PrLuO3 (P3m1)

This crystal was derived from PrSmO3 (P2/m; itself made from Pr2O3 by substitution) by rearranging the Pr and Sm atoms into a pattern of space group P3m1, then replacing Sm by La, then replacing La by Lu.

VASP relaxed the cell in PBEsol, with PBE PAW potentials (O, Pr, Lu_3), a 520 eV cutoff, Gaussian smearing of 0.1 eV. That geometry also served for PBE+U (our DFT code; an effective U of 6 eV on Pr f (orthogonalised atomic orbitals)).

Computing times, on virtual CPUs of a shared Intel Xeon (Granite Rapids) server
Method | k-points | One run
PBEsol (VASP) | 12×12×7 | not given
PBE+U (our DFT code) | 12×12×7 | 3.9 min on 2 CPUs
r2SCAN+rVV10 (our DFT code) | 12×12×7 | 97 s on 4 CPUs
HSE06 (our DFT code) | 7×7×4 | 4.1 min on 2 CPUs
One run is the wall time to compute the 5-atom cell from scratch, at fixed geometry with those k-points, plus any analysis of its bands, orbitals and charges, which differs between methods.

The density of states is a broadened average over interpolated bands, and can be 20% or more from the value at the Fermi level itself. PBEsol: The 4f electrons are frozen in the core as in Lu3+, so there are no 4f levels or moments; without U the 4f levels lie too near the Fermi level. PBE+U: An open 4f shell can settle in one of several states, which need not be the lowest. PBEsol (VASP): With the Lu_3 pseudopotential, Lu's bonds to O and F come out up to about 1% shorter than in all-electron runs with the same functional, and volumes up to 4% smaller. The spins were started parallel, and another order may lie lower.

The crystal is trigonal (P3m1). Its primitive cell in JSON:
{"lattice_angstrom": [[0.0, 3.6621, -0.0134], [0.0087, -1.8195, 3.1781], [5.8149, 0.0, -0.0159]], "species": ["O", "O", "O", "Pr", "Lu"], "fractional": [[0.3383, 0.6765, 0.3331], [0.6716, 0.3432, 0.6319], [0.0049, 0.0099, 0.0027], [0.3383, 0.6765, 0.7751], [0.6716, 0.3432, 0.2649]]}

Formation energy (eV/atom): PBEsol gives −3.554
Spin moment per atom (μB): PBEsol gives 0.40, PBE+U gives 0.40
Volume per atom (Å³): PBEsol gives 13.51
Density of states at E_F (states/eV per atom): PBEsol gives 1.20, PBE+U gives 0.82

It has no band gap in PBEsol, and the states at the Fermi level are mainly Pr f.

A sample of this composition has been made, with a cell that fits Pnma (quoted by Coh et al., 2010).

At 0 K, PBEsol in our DFT code finds no imaginary vibration at the zone centre, though the machine-learned potential MACE-MPA-0 finds it unstable against strain.